Relaxed structures: CaPdNiAl5

Films of CaPdNiAl5 were cut with (010) or (100) faces. Each has the bulk's composition, and bare surfaces. Indices refer to the conventional cell of the ordered crystal (Imm2). The in-plane lattice was held at the bulk's, and all atoms relaxed.

CaPdNiAl5 (Imm2), relaxed in PBEsol:
{"group": "Imm2", "cell": {"a": 3.925, "b": 7.255, "c": 9.682}, "sites": [["Al", "2b", 0, 0.5, 0.9909], ["Al", "4d", 0, 0.1829, 0.3388], ["Al", "4d", 0, 0.199, 0.6492], ["Ca", "2a", 0, 0, 0.0005], ["Ni", "2b", 0, 0.5, 0.755], ["Pd", "2b", 0, 0.5, 0.2394]]}

The (010) surface of CaPdNiAl5 (Imm2), 10.9 Å film, relaxed in r2SCAN:
24
Lattice="9.697 0 0 0 3.9604 0 0 0 23.1423" pbc="T T F"
Al 1.398 1.98 6.612
Al 8.062 1.98 6.688
Al 9.601 0 7.773
Pd 2.33 0 7.859
Ni 7.335 0 7.937
Ca 4.884 1.98 7.959
Al 8.2 1.98 9.303
Al 1.465 1.98 9.385
Al 6.318 0 10.122
Al 3.255 0 10.228
Ca 0.011 0 11.571
Ni 2.476 1.98 11.571
Al 4.752 1.98 11.571
Pd 7.161 1.98 11.571
Al 3.255 0 12.915
Al 6.318 0 13.02
Al 1.465 1.98 13.757
Al 8.2 1.98 13.839
Ni 7.335 0 15.205
Ca 4.884 1.98 15.184
Pd 2.33 0 15.284
Al 9.601 0 15.369
Al 1.398 1.98 16.53
Al 8.062 1.98 16.454

The (010) surface of CaPdNiAl5 (Imm2), 10.9 Å film, relaxed in PBEsol:
24
Lattice="9.6823 0 0 0 3.9247 0 0 0 23.1423" pbc="T T F"
Al 1.407 1.962 6.591
Al 8.043 1.962 6.672
Al 9.591 0 7.804
Pd 2.34 0 7.856
Ni 7.313 0 7.931
Ca 4.876 1.962 7.973
Al 8.192 1.962 9.308
Al 1.449 1.962 9.388
Al 6.302 0 10.115
Al 3.257 0 10.22
Ca 0.012 0 11.571
Ni 2.464 1.962 11.571
Al 4.746 1.962 11.571
Pd 7.157 1.962 11.571
Al 3.257 0 12.923
Al 6.302 0 13.027
Al 1.449 1.962 13.754
Al 8.192 1.962 13.835
Ni 7.313 0 15.212
Ca 4.876 1.962 15.17
Pd 2.34 0 15.286
Al 9.591 0 15.338
Al 8.043 1.962 16.47
Al 1.407 1.962 16.552

The (100) surface of CaPdNiAl5 (Imm2), 9.8 Å film, relaxed in r2SCAN:
40
Lattice="7.2537 0 0 0 9.697 0 0 0 20.8502" pbc="T T F"
Al 2.161 1.341 6.546
Al 5.093 1.341 6.546
Al 0 4.725 6.495
Pd 0 7.132 6.51
Ca 3.627 4.866 6.623
Al 2.267 8.237 6.605
Al 4.987 8.237 6.605
Ni 0 2.438 6.666
Pd 3.627 2.347 8.43
Al 1.431 6.293 8.439
Al 5.823 6.293 8.439
Al 1.339 3.316 8.476
Al 5.915 3.316 8.476
Ni 3.627 7.306 8.463
Ca 0 9.696 8.507
Al 3.627 9.619 8.561
Al 2.201 1.491 10.425
Al 5.052 1.491 10.425
Ni 0 2.485 10.425
Al 0 4.778 10.425
Ca 3.627 4.858 10.425
Pd 0 7.177 10.425
Al 2.304 8.099 10.425
Al 4.95 8.099 10.425
Al 3.627 9.619 12.289
Ca 0 9.696 12.344
Pd 3.627 2.347 12.42
Al 1.339 3.316 12.374
Al 5.915 3.316 12.374
Al 1.431 6.293 12.411
Al 5.823 6.293 12.411
Ni 3.627 7.306 12.387
Ni 0 2.438 14.184
Ca 3.627 4.866 14.227
Al 2.267 8.237 14.245
Al 4.987 8.237 14.245
Al 2.161 1.341 14.304
Al 5.093 1.341 14.304
Pd 0 7.132 14.34
Al 0 4.725 14.355

The (100) surface of CaPdNiAl5 (Imm2), 9.8 Å film, relaxed in PBEsol:
40
Lattice="7.2549 0 0 0 9.6823 0 0 0 20.8502" pbc="T T F"
Al 0 4.71 6.481
Al 2.143 1.342 6.584
Al 5.112 1.342 6.584
Pd 0 7.114 6.565
Al 2.25 8.221 6.633
Al 5.005 8.221 6.633
Ni 0 2.431 6.728
Ca 3.627 4.866 6.674
Pd 3.627 2.35 8.442
Al 1.35 3.332 8.501
Al 5.905 3.332 8.501
Al 1.439 6.267 8.466
Al 5.816 6.267 8.466
Ni 3.627 7.289 8.474
Ca 0 9.677 8.522
Al 3.627 9.606 8.573
Al 2.194 1.476 10.425
Al 5.061 1.476 10.425
Ni 0 2.472 10.425
Al 0 4.776 10.425
Ca 3.627 4.852 10.425
Pd 0 7.18 10.425
Al 2.298 8.098 10.425
Al 4.957 8.098 10.425
Al 1.35 3.332 12.349
Al 5.905 3.332 12.349
Al 3.627 9.606 12.278
Ca 0 9.677 12.328
Pd 3.627 2.35 12.408
Al 1.439 6.267 12.385
Al 5.816 6.267 12.385
Ni 3.627 7.289 12.376
Ni 0 2.431 14.122
Ca 3.627 4.866 14.176
Al 2.25 8.221 14.217
Al 5.005 8.221 14.217
Al 2.143 1.342 14.266
Al 5.112 1.342 14.266
Pd 0 7.114 14.285
Al 0 4.71 14.369
